Y2In3BN6 (Cm)

This crystal was built from Sc2Al3BN6 (Cm; itself made from AlN by substitution) by replacing Al by In, then replacing Sc by Y.

Method
PBE: plane-wave DFT (VASP), gave the structure
PET-OMat-S: machine-learned potential, relaxed for itself

Computing times, on virtual CPUs of a shared server
Method | k-points | One run
PBE (VASP) | 8×8×4 | 3.2 min on 4 CPUs
PET-OMat-S | n/a | under 1 s on 1 CPU
One run is the wall time to compute the 12-atom cell from scratch, at fixed geometry with those k-points, plus any analysis of its bands, orbitals and charges, which differs between methods.

A machine-learned potential finds that this structure, once disturbed, distorts and gains at least 144 meV per atom.

Structure
The crystal is monoclinic (Cm). Its primitive cell in POSCAR format:
Y2In3BN6
1.0
0 -3.7098 0
-6.1399 1.8549 -0.4123
1.4584 0 -7.7757
B N In Y
1 6 3 2
Direct
0.6878 0.3756 0.9237
0.2374 0.4749 0.4245
0.9678 0.9356 0.3543
0.9482 0.8964 0.7558
0.6778 0.3556 0.7428
0.6042 0.2084 0.0458
0.2806 0.5612 0.0082
0.3785 0.757 0.253
0.4331 0.8663 0.8913
0.1177 0.2354 0.1931
0.8128 0.6256 0.5486
0.0941 0.1881 0.6189

Y has 5 N at 2.20 to 2.59 Å.

Stability
At 0 K, PET-OMat-S finds it unstable, with imaginary vibration at the zone centre (down to 437i cm⁻¹).

Properties
Property | Method and value
Band gap (eV) | PBE gives 0.38
Formation energy (eV/atom) | PBE gives −0.391, PET-OMat-S gives −0.452
Volume per atom (Å³) | PBE gives 14.95, PET-OMat-S gives 14.94
Harmonic-mean electron mass (m_e) | PBE gives 0.159

In PBE the gap is indirect; the valence edge is mainly N p.